Orthorhombic WZr2TaSi4 from first principles

WZr2TaSi4 was built from TiZr2TaSi4 (Pmm2; itself made from TiSi by substitution) by replacing Ti by W.

PBEsol: plane-wave DFT (GPAW), gave the structure
PET-OMAD-S: machine-learned potential, relaxed for itself

Computing times, on virtual CPUs of a shared server
Method | k-points | One run
PBEsol (GPAW) | 10×5×8 | 3.8 min on 6 CPUs
r2SCAN (VASP) | 10×5×8 | not given
PET-OMAD-S | n/a | under 1 s on 1 CPU
One run is the wall time to compute the 8-atom cell from scratch, at fixed geometry with those k-points, plus any analysis of its bands, orbitals and charges, which differs between methods.

A machine-learned potential finds that this structure, once disturbed, distorts and gains at least 225 meV per atom. The density of states is a broadened average over interpolated bands, and can be 20% or more from the value at the Fermi level itself.

The crystal is orthorhombic, Pmmm (No. 47), with a = 3.642 Å, b = 4.650 Å, c = 7.597 Å. Its sites are Si 2q (0, 0, 0.263), 2t (1/2, 1/2, 0.259); W 1d (1/2, 0, 1/2); Zr 1b (1/2, 0, 0), 1e (0, 1/2, 0); Ta 1g (0, 1/2, 1/2).

Property | PBEsol | PET-OMAD-S
Formation energy (eV/atom) | −0.329 | −0.329
Volume per atom (Å³) | 16.08 | 16.08
Density of states at E_F (states/eV per atom) | 0.57 | n/a

It has no band gap in PBEsol.

At 0 K, PET-OMAD-S finds it unstable, with imaginary vibration at the zone centre (down to 99i cm⁻¹).